Computed properties of YPt2Ge2 (P4/nmm)

The starting structure is a calculated one from the Open Quantum Materials Database.

Method
Structure relaxed by r2SCAN in our DFT code. Also run on that structure: the hybrid HSE06 (our DFT code). Relaxed separately: PBEsol (our DFT code) and the machine-learned potential SevenNet-l3i5.

Computing times, on virtual CPUs of a shared AMD EPYC server
Method | k-points | One run
r2SCAN (our DFT code) | 8×8×3 | 48 s on 1 CPU
r2SCAN (VASP) | 8×8×3 | not given
PBEsol (our DFT code) | 8×8×3 | 45 s on 1 CPU
r2SCAN+SOC (our DFT code) | 8×8×3 | 2.2 min on 2 CPUs
HSE06 (our DFT code) | 8×8×3 | 55 s on 8 CPUs
SevenNet-l3i5 | n/a | under 1 s on 1 CPU
One run is the wall time to compute the 10-atom cell from scratch, at fixed geometry with those k-points, plus any analysis of its bands, orbitals and charges, which differs between methods.

HSE06 tends to make a metal's bands too wide and its moments too large, so a GGA is often nearer to measurement. The density of states is a broadened average over interpolated bands, and can be 20% or more from the value at the Fermi level itself.

Structure
Tetragonal, P4/nmm (No. 129, origin choice 1), with a = 4.287 Å, c = 10.038 Å
Ge 2b (0, 0, 1/2), 2c (0, 1/2, 0.1320)
Y 2c (1/2, 0, 0.2513)
Pt 2a (0, 0, 0), 2c (0, 1/2, 0.3730)

Properties
Formation energy (eV/atom): r2SCAN gives −0.942, PBEsol gives −0.912, SevenNet-l3i5 gives −0.892
Volume per atom (Å³): r2SCAN gives 18.45, PBEsol gives 18.13, SevenNet-l3i5 gives 18.84
Bulk modulus (GPa): PBEsol gives 144, SevenNet-l3i5 gives 127
Density of states at E_F (states/eV per atom): r2SCAN gives 0.49, HSE06 gives 0.41, PBEsol gives 0.55
Highest phonon at Γ (cm⁻¹): PBEsol gives 265, SevenNet-l3i5 gives 252

It has no band gap in r2SCAN. It has none in HSE06 either.

Stability
At 0 K, PBEsol finds no imaginary vibration at the zone centre.